Relaxed structures: Pb4Cd3SnSe8

One point defect at a time was put into Pb4Cd3SnSe8: Se vacancy (site 8 of 8); Cd vacancy (site 3 of 3); Sn interstitial. The perfect cell has 32 atoms. Its lattice was held, and the atoms relaxed.

Pb4Cd3SnSe8 (Pm), relaxed in r2SCAN:
{"group": "Pm", "cell": {"a": 8.463, "b": 4.203, "c": 12.183, "beta": 90.07}, "sites": [["Cd", "1a", 0.0002, 0, 0.0206], ["Cd", "1a", 0.9942, 0, 0.5049], ["Cd", "1b", 0.2472, 0.5, 0.2522], ["Pb", "1a", 0.4965, 0, 0.0007], ["Pb", "1b", 0.2456, 0.5, 0.7504], ["Pb", "1b", 0.7554, 0.5, 0.7473], ["Pb", "1b", 0.7558, 0.5, 0.2529], ["Se", "1a", 0.0015, 0, 0.7368], ["Se", "1a", 0.0183, 0, 0.2523], ["Se", "1a", 0.4794, 0, 0.2501], ["Se", "1a", 0.4988, 0, 0.7443], ["Se", "1b", 0.2316, 0.5, 0.0081], ["Se", "1b", 0.2407, 0.5, 0.4897], ["Se", "1b", 0.7702, 0.5, 0.4951], ["Se", "1b", 0.7777, 0.5, 0.9977], ["Sn", "1a", 0.487, 0, 0.497]]}

Pb4Cd3SnSe8 (Pm), relaxed in PBEsol:
{"group": "Pm", "cell": {"a": 8.335, "b": 4.169, "c": 11.927, "beta": 90.1}, "sites": [["Cd", "1a", 0.0023, 0, 0.0068], ["Cd", "1a", 0.9999, 0, 0.4993], ["Cd", "1b", 0.2459, 0.5, 0.2511], ["Pb", "1a", 0.4987, 0, 0.0007], ["Pb", "1b", 0.2462, 0.5, 0.7494], ["Pb", "1b", 0.7532, 0.5, 0.7486], ["Pb", "1b", 0.7549, 0.5, 0.2508], ["Se", "1a", 0.0177, 0, 0.252], ["Se", "1a", 0.4799, 0, 0.2522], ["Se", "1a", 0.4983, 0, 0.7459], ["Se", "1a", 0.9999, 0, 0.7462], ["Se", "1b", 0.2307, 0.5, 0.0106], ["Se", "1b", 0.2362, 0.5, 0.4909], ["Se", "1b", 0.7665, 0.5, 0.4986], ["Se", "1b", 0.7745, 0.5, 0.9995], ["Sn", "1a", 0.4953, 0, 0.4974]]}

A neutral Se vacancy (site 8 of 8) in Pb4Cd3SnSe8 (Pm), 32-atom cell, relaxed in r2SCAN:
31
Lattice="0 -8.4052 0 8.4632 -4.2026 0.0055 0.0078 4.2026 12.1827" pbc="T T T"
Cd 8.307 -8.232 0.228
Cd 8.307 -4.376 0.228
Se 6.264 -6.304 0.279
Cd 6.429 -10.506 2.847
Se 8.396 -8.431 3.02
Pb 2.043 -6.304 3.034
Se 8.396 -4.177 3.02
Pb 2.149 -2.101 3.079
Se 4.497 -8.476 3.196
Cd 6.356 -6.304 3.155
Se 4.497 -4.132 3.196
Se 1.724 -6.304 5.86
Se 6.714 -6.304 5.895
Sn 4.336 -4.092 5.977
Se 2.212 -2.101 5.996
Sn 4.336 -0.11 5.977
Cd 0.091 -4.119 6.114
Se 6.296 -2.101 6.057
Cd 0.091 -0.084 6.114
Se 0.007 -4.182 8.907
Se 0.007 -0.021 8.907
Pb 2.086 -6.304 9.026
Pb 6.444 -2.101 9.047
Pb 6.433 -6.304 9.189
Se 4.206 -4.172 9.307
Se 4.206 -0.031 9.307
Pb 2.183 -2.101 9.598
Se 1.673 2.101 12.009
Pb 3.98 -3.883 12.137
Pb 3.98 -0.32 12.137
Se 6.983 -6.304 12.164

A neutral Se vacancy (site 8 of 8) in Pb4Cd3SnSe8 (Pm), 32-atom cell, relaxed in PBEsol:
31
Lattice="0 -8.3388 0 8.335 -4.1694 0.0069 0.0099 4.1694 11.9268" pbc="T T T"
Se 6.796 -10.424 0.075
Se 6.236 -6.254 0.15
Cd 8.233 -8.206 0.178
Cd 8.233 -4.302 0.178
Cd 6.327 -10.424 2.911
Pb 2.099 -6.254 2.878
Se 4.362 -8.351 2.997
Se 8.231 -8.338 3.026
Se 4.362 -4.157 2.997
Se 8.231 -4.171 3.026
Cd 6.297 -6.254 3.083
Pb 2.092 -2.085 3.057
Se 1.848 -6.254 5.803
Se 6.282 -2.085 5.833
Se 6.485 -6.254 5.859
Sn 4.225 -4.111 5.916
Sn 4.225 -0.059 5.916
Cd 0.042 -4.132 5.97
Se 2.098 -2.085 6.007
Cd 0.042 -0.037 5.97
Pb 2.063 -6.254 8.844
Se 0.02 -4.149 8.805
Se 0.02 -0.02 8.805
Se 4.161 -4.144 8.917
Pb 6.327 -2.085 8.89
Se 4.161 -0.025 8.917
Pb 6.301 -6.254 9.006
Pb 2.12 -2.085 9.314
Pb 3.98 -3.903 11.91
Pb 3.98 -0.266 11.91
Se 1.747 2.085 11.865

A neutral Cd vacancy (site 3 of 3) in Pb4Cd3SnSe8 (Pm), 32-atom cell, relaxed in r2SCAN:
31
Lattice="0 -8.4052 0 8.4632 -4.2026 0.0055 0.0078 4.2026 12.1827" pbc="T T T"
Cd 8.433 -8.405 0.006
Pb 4.233 -4.203 0.02
Se 6.443 -10.47 0.13
Se 1.993 -6.268 0.063
Se 6.443 -6.341 0.13
Cd 8.411 -4.203 0.06
Se 1.993 -2.137 0.063
Se 8.311 -4.203 2.824
Se 8.293 -8.405 2.986
Pb 2.008 -6.354 3.047
Cd 6.367 -6.273 3.013
Pb 2.008 -2.051 3.047
Cd 6.367 -2.132 3.013
Se 4.373 -8.405 3.159
Se 4.412 -4.203 3.155
Cd 0.016 -4.203 5.812
Sn 4.497 -8.405 6.022
Se 6.396 -6.46 5.993
Sn 4.066 -4.203 6.039
Se 6.396 -1.945 5.993
Se 2.116 -6.119 6.115
Se 2.116 -2.287 6.115
Pb 6.429 -6.29 9.085
Se 4.261 -4.203 9.078
Pb 2.078 -2.09 9.141
Pb 6.429 -2.115 9.085
Se 4.258 0 9.06
Pb 2.078 2.09 9.141
Se 0.015 -4.203 9.429
Se 0.016 0 9.385
Pb 4.267 -4.203 12.182

A neutral Cd vacancy (site 3 of 3) in Pb4Cd3SnSe8 (Pm), 32-atom cell, relaxed in PBEsol:
31
Lattice="0 -8.3388 0 8.335 -4.1694 0.0069 0.0099 4.1694 11.9268" pbc="T T T"
Pb 4.175 -8.339 0.009
Se 1.955 -6.252 0.028
Pb 4.177 -4.169 0.017
Cd 8.296 -4.169 0.049
Se 1.955 -2.087 0.028
Se 6.356 -10.42 0.108
Cd 8.307 -8.339 0.074
Se 6.356 -6.258 0.108
Se 8.18 -4.169 2.795
Se 8.15 -8.339 2.918
Se 4.285 -8.339 3.047
Pb 1.988 -6.298 3.001
Cd 6.281 -6.224 2.989
Se 4.334 -4.169 3.048
Cd 6.281 -2.115 2.989
Pb 1.988 -2.041 3.001
Sn 4.333 -8.339 5.913
Se 6.279 -6.398 5.851
Cd 0.015 -4.169 5.866
Sn 4.101 -4.169 5.916
Se 6.279 -1.941 5.851
Se 2.11 -6.083 5.969
Se 2.11 -2.256 5.969
Pb 6.326 -6.232 8.923
Se 4.195 -4.169 8.858
Pb 2.055 -2.067 8.948
Pb 6.326 -2.107 8.923
Se 4.194 0 8.858
Pb 2.055 2.067 8.948
Se 0.02 -4.169 9.06
Se 0.021 0 9.231
